Relaxed structures: La4GeP2Se

One point defect at a time was put into La4GeP2Se: La vacancy (next to 2 Ge, 3 P and 1 Se); La interstitial; O interstitial. The perfect cell has 32 atoms. Its lattice was held, and the atoms relaxed.

A neutral La vacancy (next to 2 Ge, 3 P and 1 Se) in La4GeP2Se (P2/m), 32-atom cell, relaxed in r2SCAN:
31
Lattice="5.0416 0 7.1059 -7.5172 8.6338 0.0026 -7.5172 -8.6338 0.0026" pbc="T T T"
Se -11.282 -2.15 0.006
Se -3.765 -2.167 0.003
Ge -7.493 -0.014 0.04
Ge -7.493 4.331 0.04
La -2.507 -4.326 1.849
La -6.258 2.158 1.849
La -6.246 -2.198 1.853
La -10.024 0.009 1.852
La -2.44 0.044 1.882
La -2.44 4.273 1.882
La -6.246 6.515 1.853
P -8.743 -2.176 3.55
P -1.226 -2.141 3.547
P -5.006 -0.01 3.548
P -8.762 2.158 3.544
P -5.006 4.327 3.548
P -4.938 -4.178 3.628
P -1.343 2.158 3.618
P -4.938 8.495 3.628
La -3.801 -6.475 5.159
La -7.511 -4.344 5.192
La 0.006 0.027 5.189
La -3.714 -2.146 5.286
La -7.519 0.027 5.263
La -3.735 2.158 5.303
La -7.519 4.29 5.263
La -3.714 6.463 5.286
Ge -2.513 -8.592 7.048
Ge -2.513 -4.359 7.048
Se -6.213 2.158 7.081
Se 1.279 2.158 7.093

A neutral La vacancy (next to 2 Ge, 3 P and 1 Se) in La4GeP2Se (P2/m), 32-atom cell, relaxed in PBEsol:
31
Lattice="4.9588 0 7.0024 -7.3975 8.4882 0.0052 -7.3975 -8.4882 0.0052" pbc="T T T"
Ge -7.373 -0.023 0.042
Ge -7.373 4.267 0.042
La -2.475 -4.251 1.819
La -6.144 -2.165 1.828
La -9.872 0.007 1.824
La -6.146 2.122 1.834
La -6.144 6.409 1.828
La -2.436 0.039 1.856
La -2.436 4.205 1.856
P -8.609 -2.134 3.5
P -1.211 -2.11 3.495
P -4.924 -0.027 3.505
P -8.623 2.122 3.487
P -4.924 4.271 3.505
P -4.867 -4.118 3.567
P -1.319 2.122 3.561
P -4.867 8.362 3.567
La -3.759 -6.366 5.065
La -7.385 -4.266 5.126
La 0.013 0.022 5.121
La -3.652 -2.127 5.221
La -7.38 0.026 5.177
La -3.687 2.122 5.221
La -7.38 4.218 5.177
La -3.652 6.371 5.221
Ge -2.455 -8.343 6.981
Ge -2.455 -4.389 6.981
Se -6.143 -2.12 7.007
Se 1.254 -2.125 7.001
Se -6.127 2.122 6.989
Se 1.249 2.122 6.987

A neutral La interstitial in La4GeP2Se (P2/m), 32-atom cell, relaxed in r2SCAN:
33
Lattice="5.0416 0 7.1059 -7.5172 8.6338 0.0026 -7.5172 -8.6338 0.0026" pbc="T T T"
Ge -7.573 -4.252 0.048
Se -3.846 -2.093 0.045
Ge -7.573 0.065 0.048
Se -3.753 2.18 0.039
Se -11.271 2.268 0.042
Ge -7.609 -8.452 0.057
Se -11.177 -2.093 0.11
Ge -7.609 4.266 0.057
La -6.283 -6.406 1.822
La -6.283 2.22 1.822
La -2.508 -4.212 1.883
La -6.321 -2.093 1.858
La -2.508 0.026 1.883
La -10.011 0.111 1.9
La -2.494 4.336 1.897
La -6.366 6.541 2.135
P -4.988 -4.266 3.546
P -8.796 -2.093 3.512
P -4.988 0.08 3.546
P -1.274 2.162 3.534
P -8.792 2.286 3.537
P -1.31 -2.093 3.627
P 2.439 0.101 3.608
P -5.078 4.346 3.611
La -7.404 -4.549 5.129
La -7.404 0.363 5.129
La -4.014 6.541 5.225
La -3.727 -6.387 5.289
La -0.095 -4.244 5.321
La -3.757 -2.093 5.324
La -0.095 0.058 5.321
La -3.727 2.201 5.289
La -1.295 6.541 6.266

A neutral La interstitial in La4GeP2Se (P2/m), 32-atom cell, relaxed in PBEsol:
33
Lattice="4.9588 0 7.0024 -7.3975 8.4882 0.0052 -7.3975 -8.4882 0.0052" pbc="T T T"
Se -3.791 -2.058 0.044
Se -3.688 2.138 0.044
Se -11.085 2.235 0.05
Ge -7.493 -8.277 0.062
Ge -7.454 -4.169 0.051
Se -10.997 -2.058 0.11
Ge -7.454 0.054 0.051
Ge -7.493 4.161 0.062
La -6.17 -6.288 1.815
La -6.17 2.172 1.815
La -2.475 -4.132 1.851
La -6.209 -2.058 1.853
La -2.475 0.016 1.851
La -9.875 0.113 1.884
La -2.478 4.26 1.878
La -6.25 6.43 2.091
P -4.904 -4.182 3.493
P -8.663 -2.058 3.458
P -4.904 0.067 3.493
P -1.257 2.122 3.479
P -8.655 2.251 3.484
P -1.286 -2.058 3.578
P 2.399 0.115 3.555
P -4.999 4.258 3.56
La -7.289 -4.459 5.075
La -7.289 0.343 5.075
La -3.681 -6.273 5.198
La -0.072 -4.174 5.236
La -3.712 -2.058 5.231
La -0.072 0.058 5.236
La -3.681 2.158 5.198
La -3.946 6.43 5.151
La -1.29 6.43 6.179

A neutral O interstitial in La4GeP2Se (P2/m), 32-atom cell, relaxed in r2SCAN:
33
Lattice="5.0416 0 7.1059 -7.5172 8.6338 0.0026 -7.5172 -8.6338 0.0026" pbc="T T T"
Se -11.172 -2.239 0.005
Se -3.723 -2.148 0.02
Ge -7.501 0 0.037
Se -3.723 2.148 0.02
Se -11.172 2.239 0.005
O -13.421 0 0.525
La -6.221 -6.57 1.788
La -6.221 6.57 1.788
La -9.922 -4.342 1.86
La -6.252 -2.162 1.855
La -9.94 0 1.876
La -6.252 2.162 1.855
La -9.922 4.342 1.86
La -2.522 0 1.953
P -4.955 -4.306 3.533
P -4.955 4.306 3.533
P -8.73 -2.163 3.571
P -1.195 -2.135 3.564
P -4.997 0 3.612
P -1.195 2.135 3.564
P -8.73 2.163 3.571
P 2.561 0 3.683
La -3.721 -6.406 5.235
La -7.489 -4.33 5.249
La -7.489 4.33 5.249
La -3.721 6.406 5.235
La -3.681 -2.165 5.293
La 0.012 0 5.289
La -3.681 2.165 5.293
La -7.566 0 5.392
Ge -2.401 -4.34 7.105
Ge 4.833 0 7.056
Ge -2.401 4.34 7.105

A neutral O interstitial in La4GeP2Se (P2/m), 32-atom cell, relaxed in PBEsol:
33
Lattice="4.9588 0 7.0024 -7.3975 8.4882 0.0052 -7.3975 -8.4882 0.0052" pbc="T T T"
Ge -7.325 -4.262 0.005
Se -3.666 -2.115 0.02
Ge -7.384 0 0.035
Se -3.666 2.115 0.02
Ge -7.325 4.262 0.005
O -13.182 0 0.541
La -6.112 -6.454 1.782
La -2.385 -4.22 1.836
La -6.143 -2.121 1.839
La -6.143 2.121 1.839
La -2.385 4.22 1.836
La -6.112 6.454 1.782
La -9.805 0 1.853
La -2.496 0 1.918
P -4.879 -4.228 3.482
P -8.596 -2.124 3.52
P -1.177 -2.1 3.513
P -8.596 2.124 3.52
P -1.177 2.1 3.513
P -4.879 4.228 3.482
P -4.927 0 3.563
P 2.525 0 3.633
La -3.672 -6.299 5.159
La -7.354 -4.256 5.172
La -3.634 -2.128 5.202
La 0.026 0 5.211
La -3.634 2.128 5.202
La -7.354 4.256 5.172
La -3.672 6.299 5.159
La -7.434 0 5.308
Se -6.035 -2.203 7.009
Ge 4.752 0 6.952
Se -6.035 2.203 7.009
